Relaxed structures: Mg2As2O7

The amount of P in Mg2As2O7 was varied, by putting it in place of one O atom (site 2 of 3) in cells of 33, 22 and 11 atoms. In each cell the atoms and the lattice relaxed.

P substituting for O (site 2 of 3) in Mg2As2O7 (C2/m), 4.76% P, spin-polarized, relaxed in PBE (VASP):
{"group": "C2/m", "cell": {"a": 13.422, "b": 8.674, "c": 7.287, "beta": 93.95}, "sites": [["As", "4i", 0.0528, 0.5, 0.778], ["As", "4i", 0.1368, 0, 0.8398], ["As", "4i", 0.229, 0, 0.4438], ["Mg", "4h", 0, 0.1901, 0.5], ["Mg", "8j", 0.1611, 0.3038, 0.1489], ["O", "4i", 0.0673, 0, 0.6285], ["O", "4i", 0.11, 0.5, 0.9959], ["O", "4i", 0.1446, 0.5, 0.6162], ["O", "4i", 0.2349, 0.5, 0.3212], ["O", "8j", 0.0135, 0.3358, 0.2762], ["O", "8j", 0.1689, 0.1626, 0.3701], ["O", "8j", 0.189, 0.1708, 0.9178], ["P", "2a", 0, 0, 0]]}

P substituting for O (site 2 of 3) in Mg2As2O7 (C2/m), 7.14% P, spin-polarized, relaxed in PBE (VASP):
{"group": "C2/m", "cell": {"a": 10.505, "b": 8.666, "c": 6.896, "beta": 114.36}, "sites": [["As", "4i", 0.0492, 0.5, 0.7769], ["As", "4i", 0.0661, 0, 0.3506], ["Mg", "8j", 0.2415, 0.3042, 0.2426], ["O", "2d", 0, 0.5, 0.5], ["O", "4i", 0.1105, 0.5, 0.2091], ["O", "4i", 0.1106, 0, 0.6652], ["O", "8j", 0.1459, 0.3365, 0.8763], ["O", "8j", 0.1483, 0.1762, 0.4013], ["P", "2a", 0, 0, 0]]}

P substituting for O (site 2 of 3) in Mg2As2O7 (C2/m), 14.3% P, spin-polarized, relaxed in PBE (VASP):
{"group": "C2/m", "cell": {"a": 8.373, "b": 8.409, "c": 5.332, "beta": 119.33}, "sites": [["As", "4i", 0.2287, 0, 0.8801], ["Mg", "4h", 0, 0.3115, 0.5], ["O", "4i", 0.0774, 0.5, 0.7816], ["O", "8j", 0.2161, 0.1673, 0.6915], ["P", "2a", 0, 0, 0]]}
